Relaxed structures: Sc5In4Ga

One point defect at a time was put into Sc5In4Ga: Sc-on-Ga antisite; In-on-Ga antisite. The perfect cell has 40 atoms. Its lattice was held, and the atoms relaxed.

Sc5In4Ga (P4/mmm), relaxed in PBEsol:
{"group": "P4/mmm", "cell": {"a": 3.174, "c": 20.732}, "sites": [["Ga", "1d", 0.5, 0.5, 0.5], ["In", "2h", 0.5, 0.5, 0.1026], ["In", "2h", 0.5, 0.5, 0.3074], ["Sc", "1a", 0, 0, 0], ["Sc", "2g", 0, 0, 0.2054], ["Sc", "2g", 0, 0, 0.412]]}

A neutral Sc-on-Ga antisite in Sc5In4Ga (P4/mmm), 40-atom cell, relaxed in r2SCAN:
{"group": "I4/mmm", "cell": {"a": 6.399, "c": 42.078}, "sites": [["Ga", "2a", 0, 0, 0], ["Ga", "4c", 0, 0.5, 0], ["In", "4e", 0, 0, 0.0986], ["In", "4e", 0, 0, 0.199], ["In", "4e", 0, 0, 0.3009], ["In", "4e", 0, 0, 0.4042], ["In", "8g", 0, 0.5, 0.0978], ["In", "8g", 0, 0.5, 0.1992], ["Sc", "2b", 0, 0, 0.5], ["Sc", "8f", 0.25, 0.25, 0.25], ["Sc", "16m", 0.2419, 0.2419, 0.0464], ["Sc", "16m", 0.2492, 0.2492, 0.3518]]}

A neutral Sc-on-Ga antisite in Sc5In4Ga (P4/mmm), 40-atom cell, relaxed in PBEsol:
{"group": "I4/mmm", "cell": {"a": 6.348, "c": 41.464}, "sites": [["Ga", "2a", 0, 0, 0], ["Ga", "4c", 0, 0.5, 0], ["In", "4e", 0, 0, 0.0986], ["In", "4e", 0, 0, 0.199], ["In", "4e", 0, 0, 0.301], ["In", "4e", 0, 0, 0.4045], ["In", "8g", 0, 0.5, 0.0978], ["In", "8g", 0, 0.5, 0.1992], ["Sc", "2b", 0, 0, 0.5], ["Sc", "8f", 0.25, 0.25, 0.25], ["Sc", "16m", 0.242, 0.242, 0.0464], ["Sc", "16m", 0.2492, 0.2492, 0.3518]]}

A neutral In-on-Ga antisite in Sc5In4Ga (P4/mmm), 40-atom cell, relaxed in r2SCAN:
{"group": "I4/mmm", "cell": {"a": 6.399, "c": 42.078}, "sites": [["Ga", "2a", 0, 0, 0], ["Ga", "4c", 0, 0.5, 0], ["In", "2b", 0, 0, 0.5], ["In", "4e", 0, 0, 0.0976], ["In", "4e", 0, 0, 0.199], ["In", "4e", 0, 0, 0.301], ["In", "4e", 0, 0, 0.4032], ["In", "8g", 0, 0.5, 0.0971], ["In", "8g", 0, 0.5, 0.199], ["Sc", "8f", 0.25, 0.25, 0.25], ["Sc", "16m", 0.2452, 0.2452, 0.0453], ["Sc", "16m", 0.2497, 0.2497, 0.3521]]}

A neutral In-on-Ga antisite in Sc5In4Ga (P4/mmm), 40-atom cell, relaxed in PBEsol:
{"group": "I4/mmm", "cell": {"a": 6.348, "c": 41.464}, "sites": [["Ga", "2a", 0, 0, 0], ["Ga", "4c", 0, 0.5, 0], ["In", "2b", 0, 0, 0.5], ["In", "4e", 0, 0, 0.0976], ["In", "4e", 0, 0, 0.199], ["In", "4e", 0, 0, 0.301], ["In", "4e", 0, 0, 0.4033], ["In", "8g", 0, 0.5, 0.0971], ["In", "8g", 0, 0.5, 0.199], ["Sc", "8f", 0.25, 0.25, 0.25], ["Sc", "16m", 0.245, 0.245, 0.0454], ["Sc", "16m", 0.2497, 0.2497, 0.3521]]}
